Relaxed structures: SiGe

The amount of C in SiGe was varied, by putting it in place of one Ge atom (next to 1 Ge and 3 Si) in cells of 32 and 8 atoms. In each cell the atoms and the lattice relaxed.

C substituting for Ge (next to 1 Ge and 3 Si) in SiGe (R3m), 6.25% C, relaxed in PBE (VASP):
{"group": "R3m", "cell": {"a": 7.817, "c": 38.29}, "sites": [["C", "3a", 0, 0, 0.8776], ["Ge", "3a", 0, 0, 0.124], ["Ge", "3a", 0, 0, 0.3735], ["Ge", "3a", 0, 0, 0.8218], ["Ge", "9b", 0.0001, 0.5, 0.3741], ["Ge", "9b", 0.0012, 0.5006, 0.8772], ["Ge", "9b", 0.1672, 0.3343, 0.1467], ["Ge", "9b", 0.1703, 0.3407, 0.4591], ["Si", "3a", 0, 0, 0.0617], ["Si", "3a", 0, 0, 0.3075], ["Si", "3a", 0, 0, 0.5637], ["Si", "3a", 0, 0, 0.6249], ["Si", "9b", 0.0001, 0.5, 0.3113], ["Si", "9b", 0.0084, 0.5042, 0.6231], ["Si", "9b", 0.0436, 0.5218, 0.5613], ["Si", "9b", 0.1683, 0.3366, 0.3957]]}

C substituting for Ge (next to 1 Ge and 3 Si) in SiGe (R3m), 25% C, relaxed in PBE (VASP):
8
Lattice="1.8813 3.2585 0 -1.8813 3.2585 0 0 -2.1723 12.422" pbc="T T T"
Ge 0 4.345 0.437
Ge 0 2.172 1.422
Si 0 2.172 3.815
Ge 0 0 4.704
Si 0 0 7.121
Si 0 4.345 7.942
Si 0 4.345 10.301
C 0 2.172 10.84
